Crystal record: RuAl2B2 (P4/mbm)

RuAl2B2 was built from FeAl2B2 (P4/mbm) by replacing Fe by Ru.

How was it computed?
Structure relaxed by r2SCAN in our DFT code. Relaxed separately: the hybrid HSE06 (our DFT code), PBEsol (our DFT code) and the machine-learned potential SevenNet-0.

Computing times, on virtual CPUs of a shared AMD EPYC server
Method | k-points | One run
r2SCAN (our DFT code) | 6×6×10 | 45 s on 1 CPU
PBEsol (our DFT code) | 6×6×10 | 25 s on 1 CPU
MGGAC (VASP) | 6×6×10 | not given
r2SCAN (our DFT code, second run) | 6×6×10 | 24 s on 1 CPU
HSE06 (our DFT code) | 6×6×10 | 35 s on 4 CPUs
RPA@PBEsol (VASP) | n/a | not given
SevenNet-0 | n/a | under 1 s on 1 CPU
PBEsol+DMFT (w2dynamics) | 16×8×8 | not given
One run is the wall time to compute the 10-atom cell from scratch, at fixed geometry with those k-points, plus any analysis of its bands, orbitals and charges, which differs between methods. The RPA's time for a cell covers about twenty starts of its program, on the primitive cell and several k-meshes, which count as one run. DMFT's k-points and times are for primitive cells, which can have fewer atoms, and one run covers its bands and all the iterations of its loop.

HSE06 tends to make a metal's bands too wide and its moments too large, so a GGA is often nearer to measurement. The density of states is a broadened average over interpolated bands, and can be 20% or more from the value at the Fermi level itself.

Where are the atoms?
{"space_group": "P4/mbm (No. 127)", "abc_angstrom": [5.71, 5.71, 3.164], "angles": [90, 90, 90], "sites": [["B", "4g", 0.1041, 0.3959, 0], ["Al", "4h", 0.3188, 0.1812, 0.5], ["Ru", "2a", 0, 0, 0]]}

What is known of its stability?
At 0 K, PBEsol finds no imaginary vibration at the zone centre. The RPA's numerical error is about 5 meV per atom in a crystal with a clear gap and 15 in one without, or at times three times that, so it doesn't resolve smaller differences. In RPA@PBEsol (VASP), at the r2SCAN geometry and so with some strain energy, this crystal's formation energy from the elements is −0.317 eV/atom.

What does the calculation predict?
Formation energy (eV/atom): r2SCAN gives −0.347, HSE06 gives −0.411, PBEsol gives −0.326, SevenNet-0 gives −0.339
Volume per atom (Å³): r2SCAN gives 10.31, HSE06 gives 10.23, PBEsol gives 10.26, SevenNet-0 gives 10.30
Bulk modulus (GPa): r2SCAN gives 221, HSE06 gives 228, PBEsol gives 219, SevenNet-0 gives 220
Density of states at E_F (states/eV per atom): r2SCAN gives 0.21, HSE06 gives 0.14, PBEsol gives 0.24
Shear modulus (GPa): r2SCAN gives 124, HSE06 gives 125, PBEsol gives 121, SevenNet-0 gives 90
Debye temperature from elasticity (K): r2SCAN gives 711, HSE06 gives 712, PBEsol gives 701, SevenNet-0 gives 609

It has no band gap in r2SCAN, and the states at the Fermi level are mainly B p and Ru d. It has none in HSE06 either. Dynamical mean-field theory (PBEsol+DMFT in w2dynamics; U = 4.7 eV and J = 0.62 eV on Ru d) describes the paramagnet at 600 K. Such results depend on U and J. The paramagnet is a Fermi liquid. It has a mass enhancement of 1.0 and no large unscreened d moment.